Trigonal Bi2ScTiO6 from first principles

This crystal was built from BiFeO3 (P4mm) by replacing Fe by Sc, then relaxing it anew from a structure of space group R3c, then replacing 50% of the Sc by Ti in an ordered pattern.

Method
PBEsol: plane-wave DFT (GPAW), gave the structure
SevenNet-0: machine-learned potential, relaxed for itself

Computing times, on virtual CPUs of a shared server
Method | k-points | One run
PBEsol (GPAW) | 7×7×7 | 2.3 min on 8 CPUs
r2SCAN (VASP) | 7×7×7 | not given
SevenNet-0 | n/a | under 1 s on 1 CPU
One run is the wall time to compute the 10-atom cell from scratch, at fixed geometry with those k-points, plus any analysis of its bands, orbitals and charges, which differs between methods.

A machine-learned potential finds that this structure, once disturbed, distorts and gains at least 14 meV per atom. The density of states is a broadened average over interpolated bands, and can be 20% or more from the value at the Fermi level itself.

Structure
The crystal is trigonal, R3 (No. 146, hexagonal axes), with a = 5.746 Å, c = 13.296 Å. Its sites are O 9b (0.3615, 0.2640, 0.2103), 9b (0.0004, 0.4188, 0.0428); Ti 3a (0, 0, 0.7699); Sc 3a (0, 0, 0.2849); Bi 3a (0, 0, 0.5283), 3a (0, 0, 0.0038).

Properties
Formation energy (eV/atom): PBEsol gives −2.246, SevenNet-0 gives −2.245
Volume per atom (Å³): PBEsol gives 12.67, SevenNet-0 gives 13.43
Bulk modulus (GPa): SevenNet-0 gives 98
Density of states within 0.4 eV of E_F (states/eV per atom): PBEsol gives 0.26

It has no band gap in PBEsol, and the states at the Fermi level are mainly Ti d and Bi p.

Stability
At 0 K, SevenNet-0 finds no imaginary vibration in a supercell of 80 atoms.